Computed properties of Hg2Zn2SSe3 (Pm)

This crystal was built from Cd2Zn2SSe3 (Pm; itself made from CdSe by substitution) by replacing Cd by Hg.

Method
r2SCAN: meta-GGA DFT (VASP), gave the structure
PBEsol: plane-wave DFT (GPAW), relaxed for itself
SevenNet-l3i5: machine-learned potential, relaxed for itself

Computing times, on virtual CPUs of a shared Intel Xeon server
Method | k-points | One run
r2SCAN (VASP) | 4×6×4 | not given
PBEsol (GPAW) | 4×6×4 | 91 s on 6 CPUs
SevenNet-l3i5 | n/a | under 1 s on 1 CPU
One run is the wall time to compute the 8-atom cell from scratch, at fixed geometry with those k-points, plus any analysis of its bands, orbitals and charges, which differs between methods.

Spin-orbit coupling is left out of the properties listed below, though the crystal holds Hg. The formation energy's elemental references include the S8 molecule.

Properties
Method | Band gap (eV) | Formation energy (eV/atom) | Volume per atom (Å³) | Bulk modulus (GPa)
r2SCAN | 0.41 | −0.517 | 25.18 | n/a
PBEsol | 0.03 | −0.433 | 24.71 | n/a
SevenNet-l3i5 | n/a | −0.428 | 26.21 | 50

In r2SCAN the gap is direct; the conduction edge is mainly Hg s and Se s. The hybrid HSE06@PBE in the program GPAW has no result, as it needs a gap in the underlying bands, and they have none.

Stability
At 0 K, SevenNet-l3i5 finds no imaginary vibration in a supercell of 32 atoms.

Structure
data_Hg2Zn2SSe3
_symmetry_space_group_name_H-M 'Pm'
_symmetry_Int_Tables_number 6
_cell_length_a 6.833
_cell_length_b 4.125
_cell_length_c 7.147
_cell_angle_alpha 90
_cell_angle_beta 90.04
_cell_angle_gamma 90
loop_
_atom_site_label
_atom_site_fract_x
_atom_site_fract_y
_atom_site_fract_z
S1 0.6477 0 0.8317
Zn1 0.0063 0.5 0.3332
Zn2 0.9881 0 0.8324
Se1 0.1087 0 0.1633
Se2 0.6489 0.5 0.336
Se3 0.1072 0.5 0.6693
Hg1 0.4951 0 0.1579
Hg2 0.4944 0.5 0.6762